Relaxed structures: PtPdSn8

A uniaxial stress strained PtPdSn8 along [100]. Positive strain is tensile. Indices refer to the conventional cell of the ordered crystal (C222). The atoms and the rest of the lattice relaxed, so that the only stress is the imposed one.

PtPdSn8 (C222), -1% uniaxial strain along [100], relaxed in PBEsol (GPAW):
{"group": "C222", "cell": {"a": 6.354, "b": 11.439, "c": 6.41}, "sites": [["Pd", "2d", 0, 0, 0.5], ["Pt", "2b", 0, 0.5, 0], ["Sn", "8l", 0.1664, 0.127, 0.1694], ["Sn", "8l", 0.1671, 0.3734, 0.6686]]}

PtPdSn8 (C222), +1% uniaxial strain along [100], relaxed in PBEsol (GPAW):
{"group": "C222", "cell": {"a": 6.482, "b": 11.344, "c": 6.384}, "sites": [["Pd", "2d", 0, 0, 0.5], ["Pt", "2b", 0, 0.5, 0], ["Sn", "8l", 0.1664, 0.126, 0.1671], ["Sn", "8l", 0.1665, 0.3743, 0.6663]]}

PtPdSn8 (C222), +2% uniaxial strain along [100], relaxed in PBEsol (GPAW):
{"group": "C222", "cell": {"a": 6.547, "b": 11.306, "c": 6.37}, "sites": [["Pd", "2d", 0, 0, 0.5], ["Pt", "2b", 0, 0.5, 0], ["Sn", "8l", 0.1664, 0.3746, 0.6652], ["Sn", "8l", 0.1666, 0.1256, 0.1661]]}

PtPdSn8 (C222), +2% uniaxial strain along [100], other dimensions held, relaxed in PBEsol (GPAW):
{"group": "C222", "cell": {"a": 6.547, "b": 11.396, "c": 6.396}, "sites": [["Pd", "2d", 0, 0, 0.5], ["Pt", "2b", 0, 0.5, 0], ["Sn", "8l", 0.1671, 0.375, 0.6658], ["Sn", "8l", 0.1673, 0.1253, 0.1665]]}
